Relaxed structures: Rh2AgSn

In Rh2AgSn, every Rh atom was replaced by Li or Pt. Each began in the structure of Rh2AgSn, and the atoms and the lattice relaxed within its symmetry.

Rh2AgSn (Fm-3m), relaxed in PBEsol (our DFT code):
{"group": "Fm-3m", "cell": {"a": 6.295}, "sites": [["Ag", "4a", 0, 0, 0], ["Rh", "8c", 0.25, 0.25, 0.25], ["Sn", "4b", 0, 0, 0.5]]}

Rh2AgSn (Fm-3m), relaxed in LDA (Quantum ESPRESSO):
{"group": "Fm-3m", "cell": {"a": 6.24}, "sites": [["Ag", "4a", 0, 0, 0], ["Rh", "8c", 0.25, 0.25, 0.25], ["Sn", "4b", 0, 0, 0.5]]}

Rh2AgSn (Fm-3m), relaxed in r2SCAN-L (VASP):
{"group": "Fm-3m", "cell": {"a": 6.377}, "sites": [["Ag", "4a", 0, 0, 0], ["Rh", "8c", 0.25, 0.25, 0.25], ["Sn", "4b", 0, 0, 0.5]]}

Rh2AgSn (Fm-3m), relaxed in SCAN (GPAW):
{"group": "Fm-3m", "cell": {"a": 6.332}, "sites": [["Ag", "4a", 0, 0, 0], ["Rh", "8c", 0.25, 0.25, 0.25], ["Sn", "4b", 0, 0, 0.5]]}

Rh2AgSn (Fm-3m), relaxed in HSE06 (our DFT code):
{"group": "Fm-3m", "cell": {"a": 6.314}, "sites": [["Ag", "4a", 0, 0, 0], ["Rh", "8c", 0.25, 0.25, 0.25], ["Sn", "4b", 0, 0, 0.5]]}

Rh2AgSn (Fm-3m), relaxed in rev-vdW-DF2 (CP2K):
{"group": "Fm-3m", "cell": {"a": 6.409}, "sites": [["Ag", "4a", 0, 0, 0], ["Rh", "8c", 0.25, 0.25, 0.25], ["Sn", "4b", 0, 0, 0.5]]}

Li2AgSn (Fm-3m), relaxed in r2SCAN (our DFT code):
{"group": "Fm-3m", "cell": {"a": 6.484}, "sites": [["Ag", "4a", 0, 0, 0], ["Li", "8c", 0.25, 0.25, 0.25], ["Sn", "4b", 0, 0, 0.5]]}

Li2AgSn (Fm-3m), relaxed in PBEsol (our DFT code):
{"group": "Fm-3m", "cell": {"a": 6.412}, "sites": [["Ag", "4a", 0, 0, 0], ["Li", "8c", 0.25, 0.25, 0.25], ["Sn", "4b", 0, 0, 0.5]]}

Li2AgSn (Fm-3m), relaxed in LDA (Quantum ESPRESSO):
{"group": "Fm-3m", "cell": {"a": 6.283}, "sites": [["Ag", "4a", 0, 0, 0], ["Li", "8c", 0.25, 0.25, 0.25], ["Sn", "4b", 0, 0, 0.5]]}

Li2AgSn (Fm-3m), relaxed in r2SCAN-L (VASP):
{"group": "Fm-3m", "cell": {"a": 6.505}, "sites": [["Ag", "4a", 0, 0, 0], ["Li", "8c", 0.25, 0.25, 0.25], ["Sn", "4b", 0, 0, 0.5]]}

Li2AgSn (Fm-3m), relaxed in SCAN (GPAW):
{"group": "Fm-3m", "cell": {"a": 6.447}, "sites": [["Ag", "4a", 0, 0, 0], ["Li", "8c", 0.25, 0.25, 0.25], ["Sn", "4b", 0, 0, 0.5]]}

Li2AgSn (Fm-3m), relaxed in HSE06 (our DFT code):
{"group": "Fm-3m", "cell": {"a": 6.491}, "sites": [["Ag", "4a", 0, 0, 0], ["Li", "8c", 0.25, 0.25, 0.25], ["Sn", "4b", 0, 0, 0.5]]}

Li2AgSn (Fm-3m), relaxed in rev-vdW-DF2 (CP2K):
{"group": "Fm-3m", "cell": {"a": 6.554}, "sites": [["Ag", "4a", 0, 0, 0], ["Li", "8c", 0.25, 0.25, 0.25], ["Sn", "4b", 0, 0, 0.5]]}

Pt2AgSn (Fm-3m), unstable to distortion according to a learned potential, relaxed in PBEsol (our DFT code):
{"group": "Fm-3m", "cell": {"a": 6.431}, "sites": [["Ag", "4a", 0, 0, 0], ["Pt", "8c", 0.25, 0.25, 0.25], ["Sn", "4b", 0, 0, 0.5]]}

Pt2AgSn (Fm-3m), unstable to distortion according to a learned potential, relaxed in LDA (Quantum ESPRESSO):
{"group": "Fm-3m", "cell": {"a": 6.371}, "sites": [["Ag", "4a", 0, 0, 0], ["Pt", "8c", 0.25, 0.25, 0.25], ["Sn", "4b", 0, 0, 0.5]]}

Pt2AgSn (Fm-3m), unstable to distortion according to a learned potential, relaxed in r2SCAN-L (VASP):
{"group": "Fm-3m", "cell": {"a": 6.522}, "sites": [["Ag", "4a", 0, 0, 0], ["Pt", "8c", 0.25, 0.25, 0.25], ["Sn", "4b", 0, 0, 0.5]]}

Pt2AgSn (Fm-3m), unstable to distortion according to a learned potential, relaxed in SCAN (GPAW):
{"group": "Fm-3m", "cell": {"a": 6.434}, "sites": [["Ag", "4a", 0, 0, 0], ["Pt", "8c", 0.25, 0.25, 0.25], ["Sn", "4b", 0, 0, 0.5]]}

Pt2AgSn (Fm-3m), unstable to distortion according to a learned potential, relaxed in HSE06 (our DFT code):
{"group": "Fm-3m", "cell": {"a": 6.462}, "sites": [["Ag", "4a", 0, 0, 0], ["Pt", "8c", 0.25, 0.25, 0.25], ["Sn", "4b", 0, 0, 0.5]]}

Pt2AgSn (Fm-3m), unstable to distortion according to a learned potential, relaxed in rev-vdW-DF2 (CP2K):
{"group": "Fm-3m", "cell": {"a": 6.539}, "sites": [["Ag", "4a", 0, 0, 0], ["Pt", "8c", 0.25, 0.25, 0.25], ["Sn", "4b", 0, 0, 0.5]]}

Li2AgSn (Fm-3m), held on the lattice of Rh2AgSn, relaxed in r2SCAN (our DFT code):
{"group": "Fm-3m", "cell": {"a": 6.332}, "sites": [["Ag", "4a", 0, 0, 0], ["Li", "8c", 0.25, 0.25, 0.25], ["Sn", "4b", 0, 0, 0.5]]}

Li2AgSn (Fm-3m), held on the lattice of Rh2AgSn, relaxed in PBEsol (our DFT code):
{"group": "Fm-3m", "cell": {"a": 6.295}, "sites": [["Ag", "4a", 0, 0, 0], ["Li", "8c", 0.25, 0.25, 0.25], ["Sn", "4b", 0, 0, 0.5]]}

Li2AgSn (Fm-3m), held on the lattice of Rh2AgSn, relaxed in LDA (Quantum ESPRESSO):
{"group": "Fm-3m", "cell": {"a": 6.24}, "sites": [["Ag", "4a", 0, 0, 0], ["Li", "8c", 0.25, 0.25, 0.25], ["Sn", "4b", 0, 0, 0.5]]}

Li2AgSn (Fm-3m), held on the lattice of Rh2AgSn, relaxed in r2SCAN-L (VASP):
{"group": "Fm-3m", "cell": {"a": 6.377}, "sites": [["Ag", "4a", 0, 0, 0], ["Li", "8c", 0.25, 0.25, 0.25], ["Sn", "4b", 0, 0, 0.5]]}

Li2AgSn (Fm-3m), held on the lattice of Rh2AgSn, relaxed in SCAN (GPAW):
{"group": "Fm-3m", "cell": {"a": 6.332}, "sites": [["Ag", "4a", 0, 0, 0], ["Li", "8c", 0.25, 0.25, 0.25], ["Sn", "4b", 0, 0, 0.5]]}

Li2AgSn (Fm-3m), held on the lattice of Rh2AgSn, relaxed in HSE06 (our DFT code):
{"group": "Fm-3m", "cell": {"a": 6.314}, "sites": [["Ag", "4a", 0, 0, 0], ["Li", "8c", 0.25, 0.25, 0.25], ["Sn", "4b", 0, 0, 0.5]]}

Li2AgSn (Fm-3m), held on the lattice of Rh2AgSn, relaxed in rev-vdW-DF2 (CP2K):
{"group": "Fm-3m", "cell": {"a": 6.409}, "sites": [["Ag", "4a", 0, 0, 0], ["Li", "8c", 0.25, 0.25, 0.25], ["Sn", "4b", 0, 0, 0.5]]}
